Relaxed structures: TiIr2PtSi4

A uniaxial stress strained TiIr2PtSi4 along [010]. Positive strain is tensile. Indices refer to the conventional cell of the ordered crystal (Pm). The atoms and the rest of the lattice relaxed, so that the only stress is the imposed one.

TiIr2PtSi4 (Pm), relaxed in r2SCAN (VASP):
{"group": "Pm", "cell": {"a": 5.718, "b": 3.684, "c": 5.975, "beta": 104.81}, "sites": [["Ir", "1a", 0.6824, 0, 0.2762], ["Ir", "1b", 0.0811, 0.5, 0.212], ["Pt", "1b", 0.298, 0.5, 0.7067], ["Si", "1a", 0.2683, 0, 0.0255], ["Si", "1a", 0.3463, 0, 0.4453], ["Si", "1b", 0.652, 0.5, 0.0261], ["Si", "1b", 0.8688, 0.5, 0.5131], ["Ti", "1a", 0.8029, 0, 0.7952]]}

TiIr2PtSi4 (Pm), -1% uniaxial strain along [010], relaxed in r2SCAN (VASP):
{"group": "Pm", "cell": {"a": 5.745, "b": 3.647, "c": 6.022, "beta": 105.25}, "sites": [["Ir", "1a", 0.6798, 0, 0.277], ["Ir", "1b", 0.0798, 0.5, 0.2133], ["Pt", "1b", 0.2998, 0.5, 0.7048], ["Si", "1a", 0.2665, 0, 0.0265], ["Si", "1a", 0.3468, 0, 0.4439], ["Si", "1b", 0.6513, 0.5, 0.0253], ["Si", "1b", 0.8718, 0.5, 0.514], ["Ti", "1a", 0.8042, 0, 0.7952]]}

TiIr2PtSi4 (Pm), -1% uniaxial strain along [010], relaxed in PBEsol (VASP):
{"group": "Pm", "cell": {"a": 5.598, "b": 3.715, "c": 5.882, "beta": 103.41}, "sites": [["Ir", "1a", 0.6922, 0, 0.2748], ["Ir", "1b", 0.0843, 0.5, 0.2089], ["Pt", "1b", 0.2942, 0.5, 0.71], ["Si", "1a", 0.2735, 0, 0.0202], ["Si", "1a", 0.344, 0, 0.4467], ["Si", "1b", 0.6508, 0.5, 0.0267], ["Si", "1b", 0.8612, 0.5, 0.5162], ["Ti", "1a", 0.7997, 0, 0.7965]]}

TiIr2PtSi4 (Pm), -2% uniaxial strain along [010], relaxed in r2SCAN (VASP):
{"group": "Pm", "cell": {"a": 5.776, "b": 3.61, "c": 6.068, "beta": 105.68}, "sites": [["Ir", "1a", 0.6772, 0, 0.2778], ["Ir", "1b", 0.078, 0.5, 0.214], ["Pt", "1b", 0.3016, 0.5, 0.703], ["Si", "1a", 0.2647, 0, 0.0281], ["Si", "1a", 0.3476, 0, 0.4431], ["Si", "1b", 0.6505, 0.5, 0.0244], ["Si", "1b", 0.8749, 0.5, 0.5147], ["Ti", "1a", 0.8056, 0, 0.7949]]}

TiIr2PtSi4 (Pm), -2% uniaxial strain along [010], relaxed in PBEsol (VASP):
{"group": "Pm", "cell": {"a": 5.629, "b": 3.678, "c": 5.928, "beta": 103.9}, "sites": [["Ir", "1a", 0.689, 0, 0.2756], ["Ir", "1b", 0.0832, 0.5, 0.2108], ["Pt", "1b", 0.2959, 0.5, 0.7083], ["Si", "1a", 0.2718, 0, 0.021], ["Si", "1a", 0.3446, 0, 0.4452], ["Si", "1b", 0.6507, 0.5, 0.0256], ["Si", "1b", 0.8642, 0.5, 0.5169], ["Ti", "1a", 0.8005, 0, 0.7966]]}

TiIr2PtSi4 (Pm), -3% uniaxial strain along [010], relaxed in r2SCAN (VASP):
{"group": "Pm", "cell": {"a": 5.811, "b": 3.573, "c": 6.116, "beta": 106.15}, "sites": [["Ir", "1a", 0.6744, 0, 0.2788], ["Ir", "1b", 0.0756, 0.5, 0.2143], ["Pt", "1b", 0.3037, 0.5, 0.701], ["Si", "1a", 0.2626, 0, 0.0301], ["Si", "1a", 0.3484, 0, 0.4423], ["Si", "1b", 0.6493, 0.5, 0.0235], ["Si", "1b", 0.8783, 0.5, 0.5154], ["Ti", "1a", 0.8077, 0, 0.7945]]}

TiIr2PtSi4 (Pm), -3% uniaxial strain along [010], relaxed in PBEsol (VASP):
{"group": "Pm", "cell": {"a": 5.662, "b": 3.64, "c": 5.976, "beta": 104.39}, "sites": [["Ir", "1a", 0.6857, 0, 0.2765], ["Ir", "1b", 0.0818, 0.5, 0.2124], ["Pt", "1b", 0.2975, 0.5, 0.7066], ["Si", "1a", 0.2698, 0, 0.0219], ["Si", "1a", 0.3455, 0, 0.4441], ["Si", "1b", 0.6504, 0.5, 0.0245], ["Si", "1b", 0.8674, 0.5, 0.5174], ["Ti", "1a", 0.8019, 0, 0.7966]]}

TiIr2PtSi4 (Pm), -3% uniaxial strain along [010], other dimensions held, relaxed in r2SCAN (VASP):
{"group": "Pm", "cell": {"a": 5.718, "b": 3.573, "c": 5.975, "beta": 104.8}, "sites": [["Ir", "1a", 0.6812, 0, 0.2775], ["Ir", "1b", 0.079, 0.5, 0.2128], ["Pt", "1b", 0.2973, 0.5, 0.7066], ["Si", "1a", 0.269, 0, 0.0255], ["Si", "1a", 0.3473, 0, 0.4427], ["Si", "1b", 0.6504, 0.5, 0.0221], ["Si", "1b", 0.8725, 0.5, 0.5173], ["Ti", "1a", 0.8033, 0, 0.7954]]}

TiIr2PtSi4 (Pm), -3% uniaxial strain along [010], other dimensions held, relaxed in PBEsol (VASP):
{"group": "Pm", "cell": {"a": 5.566, "b": 3.64, "c": 5.838, "beta": 102.91}, "sites": [["Ir", "1a", 0.6932, 0, 0.2755], ["Ir", "1b", 0.0841, 0.5, 0.2084], ["Pt", "1b", 0.2917, 0.5, 0.7111], ["Si", "1a", 0.2756, 0, 0.0201], ["Si", "1a", 0.3446, 0, 0.4461], ["Si", "1b", 0.6499, 0.5, 0.0234], ["Si", "1b", 0.8614, 0.5, 0.5189], ["Ti", "1a", 0.7995, 0, 0.7965]]}
